Relaxed structures: Cd5ZnS5Se

In Cd5ZnS5Se, every Zn atom was replaced by Be, Mg, Sn or Hg. Each began in the structure of Cd5ZnS5Se, and the atoms and the lattice relaxed within its symmetry.

Cd5BeS5Se (Cm), relaxed in PBEsol (VASP):
{"group": "Cm", "cell": {"a": 14.989, "b": 3.995, "c": 9.668, "beta": 105.25}, "sites": [["Be", "2a", 0.1068, 0, 0.2225], ["Cd", "2a", 0.0562, 0, 0.6009], ["Cd", "2a", 0.2143, 0.5, 0.9638], ["Cd", "2a", 0.273, 0.5, 0.5572], ["Cd", "2a", 0.3954, 0, 0.2693], ["Cd", "2a", 0.4513, 0, 0.8946], ["S", "2a", 0.002, 0, 0.3316], ["S", "2a", 0.0954, 0.5, 0.1063], ["S", "2a", 0.1527, 0.5, 0.6937], ["S", "2a", 0.318, 0, 0.0081], ["S", "2a", 0.4311, 0.5, 0.7305], ["Se", "2a", 0.2497, 0, 0.3755]]}

Cd5MgS5Se (Cm), relaxed in PBEsol (VASP):
{"group": "Cm", "cell": {"a": 15.254, "b": 4.142, "c": 9.825, "beta": 105.13}, "sites": [["Cd", "2a", 0.0554, 0, 0.6085], ["Cd", "2a", 0.2207, 0.5, 0.9496], ["Cd", "2a", 0.2772, 0.5, 0.5647], ["Cd", "2a", 0.3938, 0, 0.2743], ["Cd", "2a", 0.4452, 0, 0.8887], ["Mg", "2a", 0.107, 0, 0.2142], ["S", "2a", 0.0952, 0.5, 0.0758], ["S", "2a", 0.1504, 0.5, 0.6861], ["S", "2a", 0.3184, 0, 0.0123], ["S", "2a", 0.4315, 0.5, 0.738], ["S", "2a", 0.4902, 0.5, 0.3439], ["Se", "2a", 0.2609, 0, 0.3979]]}

Cd5SnS5Se (Cm), relaxed in PBEsol (VASP):
{"group": "Cm", "cell": {"a": 15.038, "b": 4.189, "c": 10.396, "beta": 110.75}, "sites": [["Cd", "2a", 0.0424, 0.5, 0.1152], ["Cd", "2a", 0.1163, 0.5, 0.7097], ["Cd", "2a", 0.2391, 0, 0.4508], ["Cd", "2a", 0.2499, 0, 0.0562], ["Cd", "2a", 0.4479, 0.5, 0.3685], ["S", "2a", 0.0218, 0, 0.624], ["S", "2a", 0.0747, 0, 0.2604], ["S", "2a", 0.1522, 0.5, 0.9725], ["S", "2a", 0.3459, 0, 0.3093], ["S", "2a", 0.3738, 0, 0.9404], ["Se", "2a", 0.2586, 0.5, 0.6133], ["Sn", "2a", 0.4313, 0.5, 0.8258]]}

Cd5HgS5Se (Cm), relaxed in PBEsol (VASP):
{"group": "Cm", "cell": {"a": 15.368, "b": 4.167, "c": 9.903, "beta": 105.33}, "sites": [["Cd", "2a", 0.0544, 0, 0.6109], ["Cd", "2a", 0.2226, 0.5, 0.9459], ["Cd", "2a", 0.277, 0.5, 0.5675], ["Cd", "2a", 0.3929, 0, 0.272], ["Cd", "2a", 0.444, 0, 0.8874], ["Hg", "2a", 0.1083, 0, 0.2174], ["S", "2a", 0.0957, 0.5, 0.0653], ["S", "2a", 0.1495, 0.5, 0.6843], ["S", "2a", 0.3189, 0, 0.0115], ["S", "2a", 0.4311, 0.5, 0.7391], ["S", "2a", 0.486, 0.5, 0.3481], ["Se", "2a", 0.2656, 0, 0.4048]]}

Cd5SnS5Se (Cm), held on the lattice of Cd5ZnS5Se, relaxed in r2SCAN (VASP):
{"group": "Cm", "cell": {"a": 15.313, "b": 4.115, "c": 9.841, "beta": 105.14}, "sites": [["Cd", "2a", 0.0607, 0, 0.6366], ["Cd", "2a", 0.2558, 0.5, 0.9424], ["Cd", "2a", 0.2714, 0.5, 0.5471], ["Cd", "2a", 0.3807, 0, 0.2951], ["Cd", "2a", 0.4634, 0, 0.8847], ["S", "2a", 0.1215, 0.5, 0.049], ["S", "2a", 0.1578, 0.5, 0.6941], ["S", "2a", 0.3471, 0, 0.0291], ["S", "2a", 0.422, 0.5, 0.7355], ["S", "2a", 0.4696, 0.5, 0.3874], ["Se", "2a", 0.23, 0, 0.3765], ["Sn", "2a", 0.0661, 0, 0.1766]]}

Cd5SnS5Se (Cm), held on the lattice of Cd5ZnS5Se, relaxed in PBEsol (VASP):
{"group": "Cm", "cell": {"a": 15.188, "b": 4.083, "c": 9.763, "beta": 105.22}, "sites": [["Cd", "2a", 0.0614, 0, 0.6393], ["Cd", "2a", 0.2575, 0.5, 0.9456], ["Cd", "2a", 0.2691, 0.5, 0.5448], ["Cd", "2a", 0.3812, 0, 0.2981], ["Cd", "2a", 0.464, 0, 0.8821], ["S", "2a", 0.1217, 0.5, 0.049], ["S", "2a", 0.1587, 0.5, 0.697], ["S", "2a", 0.3499, 0, 0.0314], ["S", "2a", 0.4209, 0.5, 0.7332], ["S", "2a", 0.4721, 0.5, 0.388], ["Se", "2a", 0.2287, 0, 0.3736], ["Sn", "2a", 0.061, 0, 0.1719]]}
